Relaxed structures: Hf3Ru2Pd

The outermost plane of Ru on both faces of a (101) film of Hf3Ru2Pd was replaced by Fe, Co or Os. The film has 24 atoms in its cell. They relaxed, at the in-plane lattice that an earlier step gave it.

A (101) film of Hf3Ru2Pd, about 12 Å thick ({310} on the underlying cubic axes), relaxed in PBEsol:
24
Lattice="10.5105 0 0 0 3.1863 0 0 0 24.1538" pbc="T T F"
Hf 6.467 0 6.729
Ru 1.047 1.593 6.758
Hf 9.646 0 7.469
Pd 4.403 1.593 7.644
Hf 2.176 0 8.396
Ru 7.522 1.593 8.511
Ru 0.117 1.593 9.549
Hf 5.465 0 9.613
Hf 8.597 0 10.548
Pd 3.218 1.593 10.524
Hf 1.152 0 11.554
Ru 6.549 1.593 11.592
Hf 4.529 0 12.6
Ru 9.643 1.593 12.562
Hf 7.594 0 13.606
Pd 2.463 1.593 13.63
Hf 0.216 0 14.541
Ru 5.563 1.593 14.605
Ru 8.669 1.593 15.643
Hf 3.505 0 15.758
Pd 1.278 1.593 16.51
Hf 6.546 0 16.684
Hf 9.725 0 17.425
Ru 4.634 1.593 17.396

A (101) film of Hf3Ru2Pd, about 12 Å thick ({310} on the underlying cubic axes), relaxed in r2SCAN:
24
Lattice="10.5105 0 0 0 3.1863 0 0 0 24.1538" pbc="T T F"
Hf 6.459 0 6.65
Ru 1.036 1.593 6.684
Hf 9.635 0 7.406
Pd 4.422 1.593 7.594
Hf 2.171 0 8.332
Ru 7.502 1.593 8.471
Ru 0.115 1.593 9.517
Hf 5.457 0 9.588
Hf 8.597 0 10.526
Pd 3.217 1.593 10.478
Hf 1.163 0 11.536
Ru 6.541 1.593 11.593
Hf 4.518 0 12.617
Ru 9.651 1.593 12.561
Hf 7.594 0 13.627
Pd 2.464 1.593 13.676
Hf 0.223 0 14.565
Ru 5.566 1.593 14.637
Ru 8.689 1.593 15.683
Hf 3.51 0 15.822
Pd 1.258 1.593 16.56
Hf 6.556 0 16.748
Hf 9.733 0 17.504
Ru 4.645 1.593 17.47

A (101) film of Hf3Ru2Pd, about 12 Å thick ({310} on the underlying cubic axes), with Fe for the outermost Ru, spin-polarized, relaxed in PBEsol:
24
Lattice="10.5105 0 0 0 3.1863 0 0 0 23.694" pbc="T T F"
Hf 6.5 0 6.502
Fe 1.037 1.593 6.655
Hf 9.702 0 7.255
Pd 4.419 1.593 7.403
Hf 2.169 0 8.158
Ru 7.546 1.593 8.281
Ru 0.132 1.593 9.341
Hf 5.477 0 9.376
Hf 8.609 0 10.322
Pd 3.232 1.593 10.285
Hf 1.162 0 11.326
Ru 6.548 1.593 11.349
Ru 9.643 1.593 12.345
Hf 4.519 0 12.368
Hf 7.582 0 13.372
Pd 2.449 1.593 13.409
Hf 0.204 0 14.318
Ru 5.549 1.593 14.353
Ru 8.645 1.593 15.413
Hf 3.512 0 15.536
Pd 1.262 1.593 16.291
Hf 6.489 0 16.439
Fe 4.644 1.593 17.039
Hf 9.692 0 17.192

A (101) film of Hf3Ru2Pd, about 12 Å thick ({310} on the underlying cubic axes), with Fe for the outermost Ru, spin-polarized, relaxed in r2SCAN (doubtful):
24
Lattice="10.5105 0 0 0 3.1863 0 0 0 23.694" pbc="T T F"
Fe 1.179 1.593 6.282
Hf 6.521 0 6.392
Hf 9.672 0 7.224
Pd 4.443 1.593 7.345
Hf 2.191 0 8.141
Ru 7.553 1.593 8.243
Hf 5.473 0 9.335
Ru 0.145 1.593 9.278
Hf 8.6 0 10.309
Pd 3.242 1.593 10.294
Hf 1.161 0 11.318
Ru 6.54 1.593 11.34
Hf 4.52 0 12.376
Ru 9.652 1.593 12.354
Hf 7.591 0 13.385
Pd 2.438 1.593 13.4
Hf 0.208 0 14.359
Ru 5.536 1.593 14.415
Ru 8.638 1.593 15.451
Hf 3.49 0 15.553
Pd 1.238 1.593 16.349
Hf 6.519 0 16.47
Hf 9.67 0 17.302
Fe 4.502 1.593 17.412

A (101) film of Hf3Ru2Pd, about 12 Å thick ({310} on the underlying cubic axes), with Co for the outermost Ru, spin-polarized, relaxed in PBEsol:
24
Lattice="10.5105 0 0 0 3.1863 0 0 0 23.694" pbc="T T F"
Hf 6.476 0 6.512
Co 1.013 1.593 6.651
Hf 9.662 0 7.289
Pd 4.392 1.593 7.418
Hf 2.166 0 8.16
Ru 7.559 1.593 8.284
Ru 0.136 1.593 9.322
Hf 5.471 0 9.385
Hf 8.599 0 10.333
Pd 3.184 1.593 10.261
Hf 1.157 0 11.343
Ru 6.55 1.593 11.355
Ru 9.642 1.593 12.339
Hf 4.524 0 12.351
Hf 7.593 0 13.361
Pd 2.497 1.593 13.433
Hf 0.21 0 14.309
Ru 5.544 1.593 14.372
Ru 8.632 1.593 15.41
Hf 3.515 0 15.533
Pd 1.289 1.593 16.276
Hf 6.529 0 16.405
Co 4.668 1.593 17.043
Hf 9.715 0 17.182

A (101) film of Hf3Ru2Pd, about 12 Å thick ({310} on the underlying cubic axes), with Co for the outermost Ru, spin-polarized, relaxed in r2SCAN (doubtful):
24
Lattice="10.5105 0 0 0 3.1863 0 0 0 23.694" pbc="T T F"
Hf 6.49 0 6.394
Co 1.061 1.593 6.436
Hf 9.676 0 7.217
Pd 4.429 1.593 7.373
Hf 2.161 0 8.106
Ru 7.542 1.593 8.241
Hf 5.472 0 9.35
Ru 0.143 1.593 9.284
Hf 8.6 0 10.306
Pd 3.195 1.593 10.254
Hf 1.165 0 11.328
Ru 6.544 1.593 11.347
Ru 9.647 1.593 12.347
Hf 4.516 0 12.366
Hf 7.591 0 13.388
Pd 2.486 1.593 13.44
Hf 0.209 0 14.344
Ru 5.538 1.593 14.41
Ru 8.649 1.593 15.453
Hf 3.52 0 15.588
Pd 1.251 1.593 16.321
Hf 6.515 0 16.477
Hf 9.701 0 17.3
Co 4.619 1.593 17.258

A (101) film of Hf3Ru2Pd, about 12 Å thick ({310} on the underlying cubic axes), with Os for the outermost Ru, relaxed in PBEsol:
24
Lattice="10.5105 0 0 0 3.1863 0 0 0 23.694" pbc="T T F"
Hf 6.462 0 6.496
Os 1.053 1.593 6.506
Hf 9.638 0 7.217
Pd 4.406 1.593 7.416
Hf 2.177 0 8.176
Ru 7.503 1.593 8.285
Ru 0.104 1.593 9.32
Hf 5.459 0 9.386
Hf 8.59 0 10.311
Pd 3.231 1.593 10.32
Hf 1.145 0 11.311
Ru 6.549 1.593 11.368
Ru 9.642 1.593 12.325
Hf 4.535 0 12.383
Hf 7.601 0 13.383
Pd 2.45 1.593 13.374
Hf 0.221 0 14.308
Ru 5.576 1.593 14.374
Ru 8.688 1.593 15.409
Hf 3.504 0 15.518
Pd 1.275 1.593 16.278
Hf 6.553 0 16.476
Hf 9.73 0 17.198
Os 4.627 1.593 17.188

A (101) film of Hf3Ru2Pd, about 12 Å thick ({310} on the underlying cubic axes), with Os for the outermost Ru, relaxed in r2SCAN:
24
Lattice="10.5105 0 0 0 3.1863 0 0 0 23.694" pbc="T T F"
Hf 6.455 0 6.422
Os 1.043 1.593 6.437
Hf 9.627 0 7.154
Pd 4.422 1.593 7.369
Hf 2.172 0 8.116
Ru 7.483 1.593 8.248
Ru 0.102 1.593 9.29
Hf 5.451 0 9.363
Hf 8.59 0 10.29
Pd 3.229 1.593 10.279
Hf 1.155 0 11.295
Ru 6.542 1.593 11.369
Ru 9.649 1.593 12.325
Hf 4.526 0 12.399
Hf 7.601 0 13.404
Pd 2.452 1.593 13.415
Hf 0.229 0 14.331
Ru 5.579 1.593 14.404
Ru 8.708 1.593 15.446
Hf 3.509 0 15.578
Pd 1.259 1.593 16.325
Hf 6.564 0 16.54
Hf 9.736 0 17.272
Os 4.638 1.593 17.257
